Relaxed structures: Be2YNbSi2

Biaxial strain was applied to Be2YNbSi2 in the (0001) plane. Positive strain is tensile. Indices refer to the conventional cell of the ordered crystal (P-3m1). The atoms and the rest of the lattice relaxed, so that the only stress is the imposed one.

Be2YNbSi2 (P-3m1), -2% biaxial strain in the (0001) plane, relaxed in PBEsol (GPAW):
{"group": "P-3m1", "cell": {"a": 3.648, "c": 7.419}, "sites": [["Be", "2d", "1/3", "2/3", 0.2152], ["Nb", "1a", 0, 0, 0], ["Si", "2d", "1/3", "2/3", 0.7673], ["Y", "1b", 0, 0, 0.5]]}

Be2YNbSi2 (P-3m1), -1% biaxial strain in the (0001) plane, relaxed in PBEsol (GPAW):
{"group": "P-3m1", "cell": {"a": 3.686, "c": 7.367}, "sites": [["Be", "2d", "1/3", "2/3", 0.2159], ["Nb", "1a", 0, 0, 0], ["Si", "2d", "1/3", "2/3", 0.7675], ["Y", "1b", 0, 0, 0.5]]}

Be2YNbSi2 (P-3m1), +1% biaxial strain in the (0001) plane, relaxed in PBEsol (GPAW):
{"group": "P-3m1", "cell": {"a": 3.76, "c": 7.267}, "sites": [["Be", "2d", "1/3", "2/3", 0.2166], ["Nb", "1a", 0, 0, 0], ["Si", "2d", "1/3", "2/3", 0.7679], ["Y", "1b", 0, 0, 0.5]]}

Be2YNbSi2 (P-3m1), +2% biaxial strain in the (0001) plane, relaxed in PBEsol (GPAW):
{"group": "P-3m1", "cell": {"a": 3.797, "c": 7.215}, "sites": [["Be", "2d", "1/3", "2/3", 0.2168], ["Nb", "1a", 0, 0, 0], ["Si", "2d", "1/3", "2/3", 0.7679], ["Y", "1b", 0, 0, 0.5]]}

Be2YNbSi2 (P-3m1), +2% biaxial strain in the (0001) plane, other dimensions held, relaxed in PBEsol (GPAW):
{"group": "P-3m1", "cell": {"a": 3.797, "c": 7.317}, "sites": [["Be", "2d", "1/3", "2/3", 0.2159], ["Nb", "1a", 0, 0, 0], ["Si", "2d", "1/3", "2/3", 0.7686], ["Y", "1b", 0, 0, 0.5]]}
